Relaxed structures: BaZrAl4Ge4

The amount of In in BaZrAl4Ge4 was varied, by putting it in place of one Ge atom (4-fold site) in cells of 20 and 10 atoms. In each cell the atoms and the lattice relaxed.

In substituting for Ge (4-fold site) in BaZrAl4Ge4 (P2/m), 12.5% In, relaxed in PBE (GPAW):
20
Lattice="-7.0488 4.359 -0.0165 7.0488 4.359 0.0165 -0.017 -4.359 -7.3795" pbc="T T T"
Ba -0.048 -0.038 -7.343
Ba 7.001 0.038 -7.326
Ge -2.069 -2.179 -6.101
Al -4.665 2.179 -6.008
Ge -2.036 2.179 -6.013
Al 2.333 2.179 -5.98
Al -2.796 -0.024 -4.956
Al 4.253 0.024 -4.939
Ge 1.647 0.006 -4.683
Ge 1.647 4.353 -4.683
Zr -0.036 -2.179 -3.771
Zr 0.046 2.179 -3.638
Ge -1.613 -0.059 -2.701
Ge -1.613 4.418 -2.701
Al 2.813 4.288 -2.422
Al -4.236 4.43 -2.439
Al -2.352 2.179 -1.481
In 1.933 6.538 -1.352
Ge 2 2.179 -1.305
Al 4.654 2.179 -1.314

In substituting for Ge (4-fold site) in BaZrAl4Ge4 (P2/m), 25% In, relaxed in PBE (GPAW) (doubtful):
10
Lattice="0 -4.3483 0 -7.1614 0 0.0367 0.0395 0 -7.4493" pbc="T T T"
Ba -0.036 0 -7.357
Ge -2.069 -2.174 -6.114
Al -4.745 -2.174 -6.003
Al -2.819 0 -4.974
Ge -5.443 0 -4.641
Zr -0.001 -2.174 -3.792
Ge -1.535 0 -2.749
Al -4.165 0 -2.419
Al -2.4 -2.174 -1.452
In -5.216 -2.174 -1.324
